Relaxed structures: MoNiCu2

In MoNiCu2, one Ni atom in 8 was replaced by Co, Zn or Pt. All runs used one cell of 32 atoms, in which the atoms and the lattice relaxed.

MoNiCu2 (P4mm), relaxed in r2SCAN+rVV10:
{"group": "P4mm", "cell": {"a": 2.587, "c": 7.224}, "sites": [["Cu", "1a", 0, 0, 0.5145], ["Cu", "1b", 0.5, 0.5, 0.2794], ["Mo", "1a", 0, 0, 0.0004], ["Ni", "1b", 0.5, 0.5, 0.7447]]}

MoNiCu2 (P4mm), relaxed in HSE06:
{"group": "P4mm", "cell": {"a": 2.586, "c": 7.397}, "sites": [["Cu", "1a", 0, 0, 0.5168], ["Cu", "1b", 0.5, 0.5, 0.2762], ["Mo", "1a", 0, 0, 0.9972], ["Ni", "1b", 0.5, 0.5, 0.7488]]}

Co substituting for Ni in MoNiCu2 (P4mm), 1 in 8, spin-polarized, relaxed in r2SCAN:
{"group": "I4mm", "cell": {"a": 7.34, "c": 14.539}, "sites": [["Co", "2a", 0, 0, 0.1248], ["Cu", "2a", 0, 0, 0.3599], ["Cu", "2a", 0, 0, 0.8611], ["Cu", "4b", 0, 0.5, 0.3607], ["Cu", "8c", 0.2495, 0.2495, 0.3606], ["Cu", "8d", 0, 0.2498, 0.7433], ["Cu", "8d", 0, 0.2506, 0.2422], ["Mo", "8d", 0, 0.2489, 0.4998], ["Mo", "8d", 0, 0.2505, 0.9999], ["Ni", "2a", 0, 0, 0.628], ["Ni", "4b", 0, 0.5, 0.1272], ["Ni", "8c", 0.248, 0.248, 0.6278]]}

Co substituting for Ni in MoNiCu2 (P4mm), 1 in 8, spin-polarized, relaxed in PBEsol:
{"group": "I4mm", "cell": {"a": 7.317, "c": 14.412}, "sites": [["Co", "2a", 0, 0, 0.1234], ["Cu", "2a", 0, 0, 0.3612], ["Cu", "2a", 0, 0, 0.8616], ["Cu", "4b", 0, 0.5, 0.3611], ["Cu", "8c", 0.2496, 0.2496, 0.3611], ["Cu", "8d", 0, 0.2489, 0.2424], ["Cu", "8d", 0, 0.2499, 0.7429], ["Mo", "8d", 0, 0.2495, 0.5], ["Mo", "8d", 0, 0.2499, 0.0001], ["Ni", "2a", 0, 0, 0.6272], ["Ni", "4b", 0, 0.5, 0.1273], ["Ni", "8c", 0.2499, 0.2499, 0.627]]}

Zn substituting for Ni in MoNiCu2 (P4mm), 1 in 8, relaxed in r2SCAN:
{"group": "I4mm", "cell": {"a": 7.325, "c": 14.667}, "sites": [["Cu", "2a", 0, 0, 0.36], ["Cu", "2a", 0, 0, 0.8599], ["Cu", "4b", 0, 0.5, 0.3617], ["Cu", "8c", 0.2497, 0.2497, 0.8606], ["Cu", "8d", 0, 0.2493, 0.7424], ["Cu", "8d", 0, 0.2561, 0.2443], ["Mo", "8d", 0, 0.2497, 0.4995], ["Mo", "8d", 0, 0.2512, 0.9978], ["Ni", "2a", 0, 0, 0.6269], ["Ni", "4b", 0, 0.5, 0.1258], ["Ni", "8c", 0.2498, 0.2498, 0.6271], ["Zn", "2a", 0, 0, 0.1354]]}

Zn substituting for Ni in MoNiCu2 (P4mm), 1 in 8, relaxed in PBEsol:
{"group": "I4mm", "cell": {"a": 7.298, "c": 14.592}, "sites": [["Cu", "2a", 0, 0, 0.3607], ["Cu", "2a", 0, 0, 0.8605], ["Cu", "4b", 0, 0.5, 0.3623], ["Cu", "8c", 0.2497, 0.2497, 0.8611], ["Cu", "8d", 0, 0.2494, 0.7425], ["Cu", "8d", 0, 0.2559, 0.2444], ["Mo", "8d", 0, 0.2497, 0.4993], ["Mo", "8d", 0, 0.2511, 0.9977], ["Ni", "2a", 0, 0, 0.6264], ["Ni", "4b", 0, 0.5, 0.1253], ["Ni", "8c", 0.2497, 0.2497, 0.6266], ["Zn", "2a", 0, 0, 0.1349]]}

Pt substituting for Ni in MoNiCu2 (P4mm), 1 in 8, relaxed in r2SCAN:
{"group": "I4mm", "cell": {"a": 7.371, "c": 14.588}, "sites": [["Cu", "2a", 0, 0, 0.3603], ["Cu", "2a", 0, 0, 0.8621], ["Cu", "4b", 0, 0.5, 0.3603], ["Cu", "8c", 0.2491, 0.2491, 0.8607], ["Cu", "8d", 0, 0.248, 0.7425], ["Cu", "8d", 0, 0.2577, 0.2457], ["Mo", "8d", 0, 0.2509, 0.4992], ["Mo", "8d", 0, 0.2561, 0.9981], ["Ni", "2a", 0, 0, 0.626], ["Ni", "4b", 0, 0.5, 0.127], ["Ni", "8c", 0.2469, 0.2469, 0.6265], ["Pt", "2a", 0, 0, 0.13]]}

Pt substituting for Ni in MoNiCu2 (P4mm), 1 in 8, relaxed in PBEsol:
{"group": "I4mm", "cell": {"a": 7.344, "c": 14.507}, "sites": [["Cu", "2a", 0, 0, 0.3603], ["Cu", "2a", 0, 0, 0.8622], ["Cu", "4b", 0, 0.5, 0.3615], ["Cu", "8c", 0.2492, 0.2492, 0.8614], ["Cu", "8d", 0, 0.2483, 0.7426], ["Cu", "8d", 0, 0.258, 0.2458], ["Mo", "8d", 0, 0.2498, 0.499], ["Mo", "8d", 0, 0.2547, 0.9979], ["Ni", "2a", 0, 0, 0.6258], ["Ni", "4b", 0, 0.5, 0.126], ["Ni", "8c", 0.2471, 0.2471, 0.6259], ["Pt", "2a", 0, 0, 0.13]]}

Pt substituting for Ni in MoNiCu2 (P4mm), 1 in 8, relaxed in r2SCAN+rVV10:
{"group": "I4mm", "cell": {"a": 7.35, "c": 14.521}, "sites": [["Cu", "2a", 0, 0, 0.3598], ["Cu", "2a", 0, 0, 0.8618], ["Cu", "4b", 0, 0.5, 0.3604], ["Cu", "8c", 0.2492, 0.2492, 0.8605], ["Cu", "8d", 0, 0.2481, 0.7427], ["Cu", "8d", 0, 0.258, 0.2458], ["Mo", "8d", 0, 0.2505, 0.499], ["Mo", "8d", 0, 0.2555, 0.9979], ["Ni", "2a", 0, 0, 0.6264], ["Ni", "4b", 0, 0.5, 0.1271], ["Ni", "8c", 0.2469, 0.2469, 0.6268], ["Pt", "2a", 0, 0, 0.1304]]}

Pt substituting for Ni in MoNiCu2 (P4mm), 1 in 8, relaxed in HSE06:
{"group": "I4mm", "cell": {"a": 7.369, "c": 14.807}, "sites": [["Cu", "2a", 0, 0, 0.3631], ["Cu", "2a", 0, 0, 0.8654], ["Cu", "4b", 0, 0.5, 0.3595], ["Cu", "8c", 0.2493, 0.2493, 0.8621], ["Cu", "8d", 0, 0.247, 0.7415], ["Cu", "8d", 0, 0.2549, 0.2443], ["Mo", "8d", 0, 0.2545, 0.5008], ["Mo", "8d", 0, 0.2627, 0.9999], ["Ni", "2a", 0, 0, 0.6232], ["Ni", "4b", 0, 0.5, 0.1272], ["Ni", "8c", 0.247, 0.247, 0.6247], ["Pt", "2a", 0, 0, 0.1257]]}
